Crystal record: Na6Ni5Ag2O10 (Cm)

The starting structure is that of Na8Cu5O10 (Cm), with Cu replaced by Ni, and the Na on one of its sites replaced by Ag.

VASP relaxed the atoms and the lattice in PBE+U, with PBE PAW potentials (O, Na_pv, Ni_pv, Ag), a 520 eV cutoff, Gaussian smearing of 0.05 eV, U = 6.2 eV on Ni d and 3×3×4 k-points along the computed cell's own vectors. r2SCAN was run once at that geometry, with no U, from the same starting spins. The spins are collinear and spin–orbit coupling is left out, so no moment has an orbital part. An atom's moment is the part within a sphere round it, so the atoms' moments needn't add up to the cell's. In a test, such moments on V to Ni lay typically 0.2 to 0.4 μB from measured ordered moments. In a test, a search of spin orders like the one below ended with antiparallel spins for three in four known antiferromagnets, and with parallel ones for seven in eight ferromagnets.

Computing times, on virtual CPUs of a shared server
Method | k-points | Work | Runs | Total CPU time
PBE+U (VASP) | 3×3×4 | 1 cell of 23 atoms, relaxed | 17 | 30 h
r2SCAN (VASP) | 3×3×4 | 1 cell of 23 atoms, fixed geometry | 1 | 1.9 h
A total includes any relaxation, mostly from another method's geometry, and further runs for band edges, spin states, other properties or references, whose cells and meshes can differ.

The PBE+U formation energy is against the pure elements, each relaxed by the same method but with no U on Ni. It includes the fitted corrections of Wang et al. (2021) that the Materials Project uses: −0.687 eV for each O and −2.541 eV for each Ni. In a test on known compounds, such values lay typically 0.05 eV per atom from measured enthalpies, and over 0.18 in one case of ten. It doesn't show whether the crystal is stable against other compounds.

The crystal is monoclinic (Cm). Its 23-atom cell in JSON:
{"lattice_angstrom": [[4.186, -7.0351, 0.0215], [4.186, 7.0351, 0.0215], [-2.1202, 0.0, 5.4002]], "species": ["O", "O", "O", "O", "O", "O", "O", "O", "O", "O", "Na", "Na", "Na", "Na", "Na", "Na", "Ni", "Ni", "Ni", "Ni", "Ni", "Ag", "Ag"], "fractional": [[0.1456, 0.5161, 0.4825], [0.4116, 0.4116, 0.4315], [0.6141, 0.8135, 0.0309], [0.8135, 0.6141, 0.0309], [0.0288, 0.4186, 0.0054], [0.5161, 0.1456, 0.4825], [0.2204, 0.2204, 0.9813], [0.7478, 0.9601, 0.5394], [0.4186, 0.0288, 0.0054], [0.9601, 0.7478, 0.5394], [0.481, 0.7357, 0.6165], [0.4572, 0.4572, 0.8701], [0.6974, 0.1627, 0.8651], [0.7357, 0.481, 0.6165], [0.1627, 0.6974, 0.8651], [0.9192, 0.9192, 0.8727], [0.5779, 0.9813, 0.2602], [0.191, 0.383, 0.2207], [0.383, 0.191, 0.2207], [0.7921, 0.7921, 0.2896], [0.9813, 0.5779, 0.2602], [0.9789, 0.242, 0.554], [0.242, 0.9789, 0.554]]}

Spin moments in μB, in the same order of atoms:
PBE+U: −0.01 0.01 0.11 0.11 0.03 −0.01 −0.15 0.07 0.03 0.07 0.00 0.00 0.00 0.00 0.00 0.00 1.72 1.22 1.22 1.72 1.72 0.00 0.00
r2SCAN: 0.04 0.16 0.20 0.20 0.06 0.04 −0.03 0.10 0.06 0.10 0.00 0.00 0.00 0.00 0.00 0.00 1.20 0.47 0.47 1.57 1.20 0.01 0.01

Net spin moment of the 23-atom cell: PBE+U gives 8.00 μB, r2SCAN gives 5.98 μB
Formation energy: PBE+U gives −1.133 eV/atom
Volume: PBE+U gives 13.86 Å³ per atom

In PBE+U the state given has parallel spins, and a gap at the computed k-points. Its spins started with sizes of 3 μB on Ni. The crystal was first relaxed from a start with parallel spins, and two other patterns of signs were then tried at that geometry. The first state is the one given. The nearest other had antiparallel spins that don't cancel, with a net moment of 2.00 μB for this cell, and lay 4 meV per atom of Ni above it. So small a difference leaves the true order open. The same was done from low starting moments on Ni, which ended 8 meV per atom higher, with up to 1.1 μB on Ni. The relaxation kept the symmetry of the atoms and their starting spins. Any distortions of under 0.02 Å were then averaged out. r2SCAN reached another spin state than PBE+U did.